Computed properties of CsKUBr6 (F-43m)

This crystal was derived from Rb2UBr6 (I4/mmm) by replacing Rb by Cs, then replacing 50% of the Cs by K in an ordered pattern.

How was it computed?
Our DFT code relaxed the cell in PBEsol, with our DFT code's soft PAW datasets, plane waves to 420 eV, Gaussian smearing of 0.1 eV. That geometry also served for PBEsol+U+SOC (VASP; U = 4 eV on U f).

Computing times, on virtual CPUs of a shared Intel Xeon server
Method | k-points | One run
PBEsol (our DFT code) | 6×6×6 | 2.8 min on 2 CPUs
PBEsol+U+SOC (VASP) | 6×6×6 | not given
MS-PBEl (VASP) | 6×6×6 | not given
r2SCAN (VASP) | 6×6×6 | not given
HSE06 (our DFT code) | 6×6×6 | 3.4 min on 16 CPUs
One run is the wall time to compute the 9-atom cell from scratch, at fixed geometry with those k-points, plus any analysis of its bands, orbitals and charges, which differs between methods.

A machine-learned potential finds that this structure, once disturbed, distorts and gains at least 11 meV per atom. The formation energy's elemental references include the Br2 molecule. In compounds of U, Np and Pu the orbital moment opposes the spin and is usually the larger, so a spin moment doesn't compare with a measured moment. A false metallic state tends to favour parallel spins. Real UO2, for one, is an antiferromagnet, and NpO2 and PuO2 have no ordered moment. Spin-orbit coupling is strong in a 5f shell, and a method leaves it out unless its name or settings say otherwise. Spin-orbit coupling splits 5f bands by about 1 eV, so the gaps, masses and densities of states of a method without it are rough. PBEsol: Without a Hubbard U, the 5f levels lie too near the Fermi level, and PBEsol's volumes for magnetic 5f compounds are typically 4 to 5% below the measured ones. PBEsol+U+SOC: A partly filled 5f shell can settle in one of several states, which need not be the lowest, nor the same in every cell. The spins were started parallel, and another order may lie lower.

Where are the atoms?
The crystal is cubic (F-43m). Its primitive cell in extended XYZ format, in Å:
9
Lattice="-3.8487 3.8487 5.4428 3.8487 -3.8487 5.4428 3.8487 3.8487 -5.4428" pbc="T T T"
Br 0 0 8.139
Br 0 0 2.746
Br 1.942 1.942 0
Br 1.907 1.907 5.443
Br -1.907 1.907 5.443
Br 1.907 -1.907 5.443
K 0 3.849 2.721
Cs 3.849 0 2.721
U 0 0 0

What does the calculation predict?
Property | Method and value
Band gap (eV) | PBEsol+U+SOC gives 2.54
Formation energy (eV/atom) | PBEsol gives −1.650
Spin moment per atom (μB) | PBEsol gives 0.22, PBEsol+U+SOC gives 0.17
Volume per atom (Å³) | PBEsol gives 35.83

The machine-learned potential MACE-MPA-0 disagrees on the volume per atom, giving 40.58 Å³.

What is known of its stability?
At 0 K, the machine-learned potential MACE-MPA-0 finds a vibration that is very soft or unstable.